Relaxed structures: MgMoIr2

In MgMoIr2, one Mo atom in 8 was replaced by Fe or W. All runs used one cell of 32 atoms, in which the atoms and the lattice relaxed.

Fe substituting for Mo in MgMoIr2 (P4/mmm), 1 in 8, spin-polarized, relaxed in r2SCAN:
{"group": "I4/mmm", "cell": {"a": 8.093, "c": 14.473}, "sites": [["Fe", "2a", 0, 0, 0], ["Ir", "16n", 0, 0.2468, 0.1195], ["Ir", "16n", 0, 0.2499, 0.3776], ["Mg", "4d", 0, 0.5, 0.25], ["Mg", "4e", 0, 0, 0.2496], ["Mg", "8f", 0.25, 0.25, 0.25], ["Mo", "2b", 0, 0, 0.5], ["Mo", "4c", 0, 0.5, 0], ["Mo", "8h", 0.2473, 0.2473, 0.5]]}

Fe substituting for Mo in MgMoIr2 (P4/mmm), 1 in 8, spin-polarized, relaxed in PBEsol:
{"group": "I4/mmm", "cell": {"a": 7.997, "c": 14.661}, "sites": [["Fe", "2a", 0, 0, 0], ["Ir", "16n", 0, 0.2455, 0.1189], ["Ir", "16n", 0, 0.2505, 0.3793], ["Mg", "4d", 0, 0.5, 0.25], ["Mg", "4e", 0, 0, 0.2511], ["Mg", "8f", 0.25, 0.25, 0.25], ["Mo", "2b", 0, 0, 0.5], ["Mo", "4c", 0, 0.5, 0], ["Mo", "8h", 0.2491, 0.2491, 0]]}

Fe substituting for Mo in MgMoIr2 (P4/mmm), 1 in 8, spin-polarized, relaxed in HSE06:
{"group": "I4/mmm", "cell": {"a": 8.098, "c": 14.312}, "sites": [["Fe", "2a", 0, 0, 0], ["Ir", "16n", 0, 0.2483, 0.1184], ["Ir", "16n", 0, 0.2492, 0.3767], ["Mg", "4d", 0, 0.5, 0.25], ["Mg", "4e", 0, 0, 0.2475], ["Mg", "8f", 0.25, 0.25, 0.25], ["Mo", "2b", 0, 0, 0.5], ["Mo", "4c", 0, 0.5, 0], ["Mo", "8h", 0.2425, 0.2425, 0.5]]}

W substituting for Mo in MgMoIr2 (P4/mmm), 1 in 8, relaxed in r2SCAN:
{"group": "I4/mmm", "cell": {"a": 8.101, "c": 14.532}, "sites": [["Ir", "16n", 0, 0.2499, 0.1214], ["Ir", "16n", 0, 0.25, 0.3778], ["Mg", "4d", 0, 0.5, 0.25], ["Mg", "4e", 0, 0, 0.2498], ["Mg", "8f", 0.25, 0.25, 0.25], ["Mo", "2b", 0, 0, 0.5], ["Mo", "4c", 0, 0.5, 0], ["Mo", "8h", 0.2484, 0.2484, 0.5], ["W", "2a", 0, 0, 0]]}

W substituting for Mo in MgMoIr2 (P4/mmm), 1 in 8, relaxed in PBEsol:
{"group": "I4/mmm", "cell": {"a": 8.037, "c": 14.64}, "sites": [["Ir", "16n", 0, 0.25, 0.3789], ["Ir", "16n", 0, 0.25, 0.1206], ["Mg", "4d", 0, 0.5, 0.25], ["Mg", "4e", 0, 0, 0.2498], ["Mg", "8f", 0.25, 0.25, 0.25], ["Mo", "2b", 0, 0, 0.5], ["Mo", "4c", 0, 0.5, 0], ["Mo", "8h", 0.2487, 0.2487, 0.5], ["W", "2a", 0, 0, 0]]}

W substituting for Mo in MgMoIr2 (P4/mmm), 1 in 8, relaxed in HSE06:
{"group": "I4/mmm", "cell": {"a": 8.067, "c": 14.46}, "sites": [["Ir", "16n", 0, 0.25, 0.3778], ["Ir", "16n", 0, 0.2501, 0.1213], ["Mg", "4d", 0, 0.5, 0.25], ["Mg", "4e", 0, 0, 0.2496], ["Mg", "8f", 0.25, 0.25, 0.25], ["Mo", "2b", 0, 0, 0.5], ["Mo", "4c", 0, 0.5, 0], ["Mo", "8h", 0.2479, 0.2479, 0.5], ["W", "2a", 0, 0, 0]]}
